Relaxed structures: HfTi3O8

In HfTi3O8, every Ti atom was replaced by Si, V or Ge. Each began in the structure of HfTi3O8, and the atoms and the lattice relaxed within its symmetry.

HfSi3O8 (Cmmm), relaxed in PBE (VASP):
{"group": "Cmmm", "cell": {"a": 6.083, "b": 6.333, "c": 5.727}, "sites": [["Hf", "2d", 0, 0, 0.5], ["O", "4i", 0, 0.306, 0], ["O", "4j", 0, 0.3252, 0.5], ["O", "8o", 0.2042, 0, 0.2214], ["Si", "2a", 0, 0, 0], ["Si", "4l", 0, 0.5, 0.2377]]}

HfGe3O8 (Cmmm), relaxed in PBE (VASP):
{"group": "Cmmm", "cell": {"a": 6.419, "b": 6.54, "c": 6.013}, "sites": [["Ge", "2a", 0, 0, 0], ["Ge", "4l", 0, 0.5, 0.2429], ["Hf", "2d", 0, 0, 0.5], ["O", "4i", 0, 0.3051, 0], ["O", "4j", 0, 0.3178, 0.5], ["O", "8o", 0.2002, 0, 0.2343]]}

HfGe3O8 (Cmmm), held on the lattice of HfTi3O8, relaxed in PBE (VASP):
{"group": "Cmmm", "cell": {"a": 6.622, "b": 6.666, "c": 6.078}, "sites": [["Ge", "2a", 0, 0, 0], ["Ge", "4l", 0, 0.5, 0.243], ["Hf", "2d", 0, 0, 0.5], ["O", "4i", 0, 0.3087, 0], ["O", "4j", 0, 0.3185, 0.5], ["O", "8o", 0.1972, 0, 0.2352]]}
